Relaxed structures: BiSbBr6

In BiSbBr6, one Bi atom in 4 was replaced by Si or Pb. All runs used one cell of 32 atoms, in which the atoms and the lattice relaxed.

Si substituting for Bi in BiSbBr6 (R3), 1 in 4, spin-polarized, relaxed in PBE+D3(BJ) (VASP):
{"group": "R3", "cell": {"a": 13.972, "c": 19.084}, "sites": [["Bi", "9b", 0.0012, 0.5015, 0.6665], ["Br", "9b", 0.0008, 0.1638, 0.2465], ["Br", "9b", 0.0008, 0.3335, 0.0869], ["Br", "9b", 0.0014, 0.8355, 0.419], ["Br", "9b", 0.0015, 0.6606, 0.2455], ["Br", "9b", 0.1483, 0.1481, 0.7477], ["Br", "9b", 0.1496, 0.0016, 0.5876], ["Br", "9b", 0.1639, 0.6737, 0.7533], ["Br", "9b", 0.1643, 0.4892, 0.5799], ["Sb", "3a", 0, 0, 0.3326], ["Sb", "9b", 0.0098, 0.5039, 0.3333], ["Si", "3a", 0, 0, 0.6686]]}

Pb substituting for Bi in BiSbBr6 (R3), 1 in 4, spin-polarized, relaxed in PBE+D3(BJ) (VASP):
{"group": "R3", "cell": {"a": 14.171, "c": 18.993}, "sites": [["Bi", "9b", 0.0016, 0.5007, 0.666], ["Br", "9b", 0.0006, 0.8303, 0.0878], ["Br", "9b", 0.0023, 0.6638, 0.2485], ["Br", "9b", 0.0071, 0.3356, 0.7525], ["Br", "9b", 0.0122, 0.1887, 0.5774], ["Br", "9b", 0.0142, 0.8351, 0.7533], ["Br", "9b", 0.1612, 0, 0.2475], ["Br", "9b", 0.1657, 0.0029, 0.9141], ["Br", "9b", 0.1662, 0.159, 0.4217], ["Pb", "3a", 0, 0, 0.6608], ["Sb", "3a", 0, 0, 0.334], ["Sb", "9b", 0, 0.5001, 0.333]]}
